Relaxed structures: InSn3Bi

Films of InSn3Bi with (010) faces were cut to different thicknesses. Each has the bulk's composition, and bare surfaces. Indices refer to the conventional cell of the ordered crystal (P21/m). The in-plane lattice was held at the bulk's, and all atoms relaxed.

The (010) surface of InSn3Bi (P21/m), 6.0 Å film, relaxed in PBEsol (our DFT code):
15
Lattice="8.7364 0.019 0 -1.0451 7.7294 0 0 0 17.0139" pbc="T T F"
Bi 3.645 1.247 6.43
In 6.4 7.454 6.544
Sn 5.094 4.171 6.848
Sn 1.441 5.732 6.834
Sn 0.163 2.673 6.894
In 1.33 0.332 8.507
Sn 6.312 1.968 8.507
Sn 2.706 3.344 8.507
Sn 7.646 5.153 8.507
Bi 3.849 6.842 8.507
Sn 0.163 2.673 10.119
Sn 5.094 4.171 10.166
Sn 1.441 5.732 10.18
In 6.4 7.454 10.469
Bi 3.645 1.247 10.584

The (010) surface of InSn3Bi (P21/m), 6.0 Å film, relaxed in LDA (CP2K):
15
Lattice="8.6474 -0.187 0 -1.2162 7.4942 0 0 0 17.0139" pbc="T T F"
Bi 3.333 1.13 6.37
In 6.215 6.928 6.522
Sn 0.127 2.491 6.806
Sn 1.355 5.476 6.809
Sn 4.945 3.951 6.879
In 1.264 0.264 8.507
Sn 6.341 1.888 8.507
Sn 2.583 3.198 8.507
Sn 7.54 4.833 8.507
Bi 3.674 6.736 8.507
Sn 4.945 3.951 10.135
Sn 0.127 2.491 10.208
Sn 1.355 5.476 10.205
In 6.215 6.928 10.492
Bi 3.333 1.13 10.644

The (010) surface of InSn3Bi (P21/m), 8.0 Å film, relaxed in PBEsol (our DFT code) (doubtful: the cells may differ in a second way, such as a distortion that only some of them made, so their differences needn't come from the stated change):
20
Lattice="8.7364 0.019 0 -1.0451 7.7294 0 0 0 19.0208" pbc="T T F"
In 5.836 6.595 6.16
Sn 8.293 2.466 6.266
Sn 5.352 3.526 6.33
Sn 0.785 5.181 6.51
Bi 4.288 0.587 6.661
In -0.567 7.577 7.963
Sn 2.197 2.398 8.114
Bi 3.366 5.333 8.195
Sn 7.286 4.531 8.498
Sn 6.421 1.396 8.686
Sn 1.27 6.352 10.334
Sn 0.405 3.218 10.523
Bi 4.325 2.416 10.826
Sn 5.494 5.35 10.907
In 8.258 0.171 11.058
Bi 3.403 7.161 12.36
Sn 6.907 2.567 12.511
Sn 2.339 4.223 12.69
Sn -0.601 5.283 12.755
In 1.855 1.153 12.861

The (010) surface of InSn3Bi (P21/m), 8.0 Å film, relaxed in LDA (CP2K) (doubtful: the cells may differ in a second way, such as a distortion that only some of them made, so their differences needn't come from the stated change):
20
Lattice="8.6474 -0.187 0 -1.2162 7.4942 0 0 0 19.0208" pbc="T T F"
In 5.286 6.355 6.12
Sn -0.404 2.524 6.166
Sn 5.378 3.33 6.185
Bi 4.002 0.711 6.47
Sn 0.595 5.246 6.588
In -1.114 7.359 7.99
Sn 1.956 2.281 8.088
Bi 3.156 5.087 8.187
Sn 7.093 4.125 8.508
Sn 6.08 1.188 8.6
Sn 1.352 6.119 10.421
Sn 0.338 3.182 10.513
Bi 4.275 2.22 10.834
Sn 5.475 5.026 10.933
In 8.546 -0.052 11.031
Sn 6.836 2.061 12.432
Bi 3.43 6.596 12.55
Sn 2.054 3.977 12.836
In 2.145 0.952 12.9
Sn 7.835 4.783 12.854
